Relaxed structures: LiCoO2

The crystal structure of LiCoO2 was changed from R-3m to P63mc or P4/mmm. The composition was held, and the atoms and the lattice relaxed within each structure's symmetry.

LiCoO2 (R-3m), relaxed in rSCAN (VASP):
{"group": "R-3m", "cell": {"a": 2.808, "c": 13.916}, "sites": [["Co", "3b", 0, 0, 0.5], ["Li", "3a", 0, 0, 0], ["O", "6c", 0, 0, 0.2398]]}

LiCoO2 (P63mc), relaxed in PBE (ABINIT):
{"group": "P6_3mc", "cell": {"a": 2.836, "c": 9.498}, "sites": [["Co", "2b", "1/3", "2/3", 0.5003], ["Li", "2b", "1/3", "2/3", 0.759], ["O", "2a", 0, 0, 0.3923], ["O", "2b", "1/3", "2/3", 0.1074]]}

LiCoO2 (P63mc), relaxed in rSCAN (VASP):
{"group": "P6_3mc", "cell": {"a": 2.796, "c": 9.437}, "sites": [["Co", "2b", "1/3", "2/3", 0.5005], ["Li", "2b", "1/3", "2/3", 0.7579], ["O", "2a", 0, 0, 0.3914], ["O", "2b", "1/3", "2/3", 0.1091]]}

LiCoO2 (P4/mmm), spin-polarized, relaxed in PBE (ABINIT):
{"group": "P4/mmm", "cell": {"a": 2.954, "c": 3.773}, "sites": [["Co", "1d", 0.5, 0.5, 0.5], ["Li", "1a", 0, 0, 0], ["O", "1b", 0, 0, 0.5], ["O", "1c", 0.5, 0.5, 0]]}

LiCoO2 (P4/mmm), spin-polarized, relaxed in rSCAN (VASP):
{"group": "P4/mmm", "cell": {"a": 2.929, "c": 3.761}, "sites": [["Co", "1d", 0.5, 0.5, 0.5], ["Li", "1a", 0, 0, 0], ["O", "1b", 0, 0, 0.5], ["O", "1c", 0.5, 0.5, 0]]}
